Relaxed structures: Cd2ZnSeTe2

In Cd2ZnSeTe2, every Zn atom was replaced by Be, Mg or Hg. Each began in the structure of Cd2ZnSeTe2, and the atoms and the lattice relaxed within its symmetry.

Cd2ZnSeTe2 (P3m1), relaxed in r2SCAN (our DFT code):
{"group": "P3m1", "cell": {"a": 4.428, "c": 10.877}, "sites": [["Cd", "1a", 0, 0, 0.0194], ["Cd", "1c", "2/3", "1/3", 0.6567], ["Se", "1b", "1/3", "2/3", 0.0957], ["Te", "1a", 0, 0, 0.7594], ["Te", "1c", "2/3", "1/3", 0.3975], ["Zn", "1b", "1/3", "2/3", 0.3213]]}

Cd2ZnSeTe2 (P3m1), relaxed in PBEsol (our DFT code):
{"group": "P3m1", "cell": {"a": 4.389, "c": 10.775}, "sites": [["Cd", "1a", 0, 0, 0.019], ["Cd", "1c", "2/3", "1/3", 0.6568], ["Se", "1b", "1/3", "2/3", 0.0953], ["Te", "1a", 0, 0, 0.7592], ["Te", "1c", "2/3", "1/3", 0.3978], ["Zn", "1b", "1/3", "2/3", 0.3219]]}

Cd2ZnSeTe2 (P3m1), relaxed in revTPSS (VASP):
{"group": "P3m1", "cell": {"a": 4.415, "c": 10.848}, "sites": [["Cd", "1a", 0, 0, 0.019], ["Cd", "1c", "2/3", "1/3", 0.6562], ["Se", "1b", "1/3", "2/3", 0.0961], ["Te", "1a", 0, 0, 0.7593], ["Te", "1c", "2/3", "1/3", 0.3973], ["Zn", "1b", "1/3", "2/3", 0.3222]]}

Cd2BeSeTe2 (P3m1), relaxed in r2SCAN (our DFT code):
{"group": "P3m1", "cell": {"a": 4.313, "c": 10.701}, "sites": [["Be", "1b", "1/3", "2/3", 0.3173], ["Cd", "1a", 0, 0, 0.0242], ["Cd", "1c", "2/3", "1/3", 0.6479], ["Se", "1b", "1/3", "2/3", 0.1115], ["Te", "1a", 0, 0, 0.7626], ["Te", "1c", "2/3", "1/3", 0.3864]]}

Cd2BeSeTe2 (P3m1), relaxed in PBEsol (our DFT code):
{"group": "P3m1", "cell": {"a": 4.272, "c": 10.595}, "sites": [["Be", "1b", "1/3", "2/3", 0.3188], ["Cd", "1a", 0, 0, 0.0241], ["Cd", "1c", "2/3", "1/3", 0.6475], ["Se", "1b", "1/3", "2/3", 0.1116], ["Te", "1a", 0, 0, 0.7622], ["Te", "1c", "2/3", "1/3", 0.3858]]}

Cd2BeSeTe2 (P3m1), relaxed in revTPSS (VASP):
{"group": "P3m1", "cell": {"a": 4.307, "c": 10.712}, "sites": [["Be", "1b", "1/3", "2/3", 0.3185], ["Cd", "1a", 0, 0, 0.0236], ["Cd", "1c", "2/3", "1/3", 0.6471], ["Se", "1b", "1/3", "2/3", 0.1123], ["Te", "1a", 0, 0, 0.7625], ["Te", "1c", "2/3", "1/3", 0.3861]]}

Cd2MgSeTe2 (P3m1), relaxed in r2SCAN (our DFT code):
{"group": "P3m1", "cell": {"a": 4.517, "c": 11.007}, "sites": [["Cd", "1a", 0, 0, 0.0153], ["Cd", "1c", "2/3", "1/3", 0.6635], ["Mg", "1b", "1/3", "2/3", 0.3198], ["Se", "1b", "1/3", "2/3", 0.0864], ["Te", "1a", 0, 0, 0.7582], ["Te", "1c", "2/3", "1/3", 0.4068]]}

Cd2MgSeTe2 (P3m1), relaxed in PBEsol (our DFT code):
{"group": "P3m1", "cell": {"a": 4.482, "c": 10.922}, "sites": [["Cd", "1a", 0, 0, 0.0148], ["Cd", "1c", "2/3", "1/3", 0.6644], ["Mg", "1b", "1/3", "2/3", 0.3196], ["Se", "1b", "1/3", "2/3", 0.0846], ["Te", "1a", 0, 0, 0.7581], ["Te", "1c", "2/3", "1/3", 0.4085]]}

Cd2MgSeTe2 (P3m1), relaxed in revTPSS (VASP):
{"group": "P3m1", "cell": {"a": 4.525, "c": 11.011}, "sites": [["Cd", "1a", 0, 0, 0.015], ["Cd", "1c", "2/3", "1/3", 0.6638], ["Mg", "1b", "1/3", "2/3", 0.3199], ["Se", "1b", "1/3", "2/3", 0.0859], ["Te", "1a", 0, 0, 0.758], ["Te", "1c", "2/3", "1/3", 0.4075]]}

Cd2HgSeTe2 (P3m1), relaxed in r2SCAN (our DFT code):
{"group": "P3m1", "cell": {"a": 4.547, "c": 11.115}, "sites": [["Cd", "1a", 0, 0, 0.0138], ["Cd", "1c", "2/3", "1/3", 0.6667], ["Hg", "1b", "1/3", "2/3", 0.3209], ["Se", "1b", "1/3", "2/3", 0.0792], ["Te", "1a", 0, 0, 0.7574], ["Te", "1c", "2/3", "1/3", 0.412]]}

Cd2HgSeTe2 (P3m1), relaxed in revTPSS (VASP):
{"group": "P3m1", "cell": {"a": 4.553, "c": 11.126}, "sites": [["Cd", "1a", 0, 0, 0.013], ["Cd", "1c", "2/3", "1/3", 0.6667], ["Hg", "1b", "1/3", "2/3", 0.3218], ["Se", "1b", "1/3", "2/3", 0.0792], ["Te", "1a", 0, 0, 0.757], ["Te", "1c", "2/3", "1/3", 0.4123]]}
